Crystal record: HfW2AlN4 (P3m1)

HfW2AlN4 was built from NbW2AlN4 (P3m1; itself made from WN by substitution) by replacing Nb by Hf.

The geometry is from r2SCAN (our DFT code, 500 eV cutoff) under symmetry constraints. Values from the hybrid HSE06 (our DFT code), PBEsol (our DFT code) and the machine-learned potential PET-OMat-S follow a separate relaxation.

Computing times, on virtual CPUs of a shared AMD EPYC server
Method | k-points | One run
r2SCAN (our DFT code) | 14×14×3 | 66 s on 1 CPU
r2SCAN (VASP) | 14×14×3 | not given
PBEsol (our DFT code) | 14×14×3 | 47 s on 1 CPU
r2SCAN+SOC (our DFT code) | 14×14×3 | 2.2 min on 1 CPU
mBEEF (VASP) | 14×14×3 | not given
HSE06 (our DFT code) | 11×11×3 | 76 s on 4 CPUs
PET-OMat-S | n/a | under 1 s on 1 CPU
One run is the wall time to compute the 8-atom cell from scratch, at fixed geometry with those k-points, plus any analysis of its bands, orbitals and charges, which differs between methods.

A machine-learned potential finds that this structure, once disturbed, distorts and gains at least 159 meV per atom. HSE06 tends to make a metal's bands too wide and its moments too large, so a GGA is often nearer to measurement. The density of states is a broadened average over interpolated bands, and can be 20% or more from the value at the Fermi level itself.

Property | Method and value
Formation energy (eV/atom) | r2SCAN gives −0.697, HSE06 gives −0.531, PBEsol gives −0.691, PET-OMat-S gives −0.620
Volume per atom (Å³) | r2SCAN gives 12.04, HSE06 gives 11.94, PBEsol gives 11.93, PET-OMat-S gives 12.26
Density of states at E_F (states/eV per atom) | r2SCAN gives 0.55, HSE06 gives 0.45, PBEsol gives 0.51
Highest phonon at Γ (cm⁻¹) | PBEsol gives 753, PET-OMat-S gives 764

It has no band gap in r2SCAN, and the states at the Fermi level are mainly W d and N p. It has none in HSE06 either. LDA in the program VASP disagrees on the formation energy, giving −0.940 eV/atom.

At 0 K, PBEsol finds it unstable against strain.

data_HfW2AlN4
_symmetry_space_group_name_H-M 'P3m1'
_symmetry_Int_Tables_number 156
_cell_length_a 3.057
_cell_length_b 3.057
_cell_length_c 11.9
_cell_angle_alpha 90
_cell_angle_beta 90
_cell_angle_gamma 120
loop_
_atom_site_label
_atom_site_fract_x
_atom_site_fract_y
_atom_site_fract_z
N1 0 0 0.9867
N2 0.3333 0.6667 0.2572
N3 0 0 0.5185
N4 0.3333 0.6667 0.7788
Al1 0.3333 0.6667 0.9378
Hf1 0.3333 0.6667 0.429
W1 0 0 0.1597
W2 0 0 0.6823